Crystal record: MnFeO2F2 (Pmc21)

The starting structure is that of FeOF (Pmc21), with the Fe on one of its sites replaced by Mn.

Method
VASP relaxed the atoms and the lattice in PBE+U, with PBE PAW potentials (O, F, Mn_pv, Fe_pv), a 520 eV cutoff, Gaussian smearing of 0.05 eV, U = 3.9 eV on Mn d, U = 5.3 eV on Fe d and 7×4×4 k-points along the computed cell's own vectors. r2SCAN was run once at that geometry, with no U, from the same starting spins. The spins are collinear and spin–orbit coupling is left out, so no moment has an orbital part. An atom's moment is the part within a sphere round it, so the atoms' moments needn't add up to the cell's. In a test, such moments on V to Ni lay typically 0.2 to 0.4 μB from measured ordered moments. In a test, a search of spin orders like the one below ended with antiparallel spins for three in four known antiferromagnets, and with parallel ones for seven in eight ferromagnets.

Computing times, on virtual CPUs of a shared Intel Xeon server
Method | k-points | Work | Runs | Total CPU time
PBE+U (VASP) | 7×4×4 | 1 cell of 12 atoms, relaxed | 10 | 4.4 h
r2SCAN (VASP) | 7×4×4 | 1 cell of 12 atoms, fixed geometry | 1 | 49 min
A total includes any relaxation, mostly from another method's geometry, and further runs for band edges, spin states, other properties or references, whose cells and meshes can differ.

A machine-learned potential finds that the relaxed structure, once disturbed, distorts and gains about 11 meV per atom or more. The PBE+U formation energy is against the pure elements, each relaxed by the same method but with no U on Mn or Fe. It includes the fitted corrections of Wang et al. (2021) that the Materials Project uses: −0.687 eV for each O, −0.462 eV for each F, −1.668 eV for each Mn and −2.256 eV for each Fe. In a test on known compounds, such values lay typically 0.05 eV per atom from measured enthalpies, and over 0.18 in one case of ten. It doesn't show whether the crystal is stable against other compounds.

Structure
The crystal is orthorhombic, Pmc21 (No. 26), with a = 3.209 Å, b = 6.568 Å, c = 6.438 Å. These and the sites are of the conventional cell, and the computed one has 12 atoms.

Element | Site | Position | Spin moment in PBE+U (μB) | Spin moment in r2SCAN (μB)
O | 2b | 1/2, 0.5593, 0.4944 | 0.14 | 0.16
O | 2a | 0, 0.2485, 0.7014 | 0.24 | 0.26
F | 2b | 1/2, 0.0373, 0.9949 | 0.02 | 0.02
F | 2a | 0, 0.2476, 0.2947 | 0.06 | 0.07
Mn | 2a | 0, 0.7340, 0.4867 | −3.77 | −3.60
Fe | 2b | 1/2, 0.7256, 0.0280 | 4.28 | 4.07

Results
Net spin moment of the 12-atom cell: PBE+U gives 2.00 μB, r2SCAN gives 2.00 μB
Formation energy: PBE+U gives −2.195 eV/atom
Volume: PBE+U gives 11.31 Å³ per atom

In PBE+U the state given has antiparallel spins that don't cancel, and a gap at the computed k-points. Its spins started with sizes of 5 μB on Mn and 5 μB on Fe. The crystal was first relaxed from a start with parallel spins, and two other patterns of signs were then tried at that geometry. The lower lay 79 meV per atom of Fe or Mn below the first state, so it was relaxed in its turn and is the one given. The first had parallel spins, with a net moment of 18.00 μB for this cell. An order that wasn't tried may lie lower. The relaxation kept the symmetry of the atoms and their starting spins. Any distortions of under 0.02 Å were then averaged out.